Trigonal Co3NiAg4Cu8 from first principles

Co3NiAg4Cu8 was derived from CoAgCu2 (P3m1; itself made from Ag by substitution) by replacing 25% of the Co by Ni in an ordered pattern.

Structure relaxed by r2SCAN in our DFT code. Relaxed separately: PBEsol (our DFT code) and the machine-learned potential PET-OMat-S.

Computing times, on virtual CPUs of a shared Intel Xeon (Granite Rapids) server
Method | k-points | One run
r2SCAN (our DFT code) | 7×7×4 | 2.8 min on 16 CPUs
r2SCAN (VASP) | 7×7×4 | not given
PBEsol (our DFT code) | 7×7×4 | 2.1 min on 16 CPUs
PET-OMat-S | n/a | under 1 s on 1 CPU
One run is the wall time to compute the 16-atom cell from scratch, at fixed geometry with those k-points, plus any analysis of its bands, orbitals and charges, which differs between methods.

r2SCAN tends to overstate a metal's moments. The spins were started parallel, and another order may lie lower.

Formation energy (eV/atom): r2SCAN gives 0.214, PBEsol gives 0.224, PET-OMat-S gives 0.209
Spin moment per atom (μB): r2SCAN gives 0.43, PBEsol gives 0.33
Volume per atom (Å³): r2SCAN gives 12.97, PBEsol gives 12.59, PET-OMat-S gives 13.21
Bulk modulus (GPa): PET-OMat-S gives 132

It has no band gap in r2SCAN.

At 0 K, PET-OMat-S finds no imaginary vibration in a supercell of 64 atoms. In r2SCAN it is unstable against its elements.

{"space_group": "P3m1 (No. 156)", "abc_angstrom": [5.271, 5.271, 8.626], "angles": [90, 90, 120], "sites": [["Ni", "1a", 0, 0, 0.2303], ["Co", "3d", 0.008, 0.504, 0.2332], ["Cu", "3d", 0.3342, 0.1671, 0.9999], ["Cu", "1b", 0.3333, 0.6667, 0.997], ["Cu", "3d", 0.1659, 0.3318, 0.7673], ["Cu", "1c", 0.6667, 0.3333, 0.7668], ["Ag", "3d", 0.3331, 0.1666, 0.4992], ["Ag", "1b", 0.3333, 0.6667, 0.5071]]}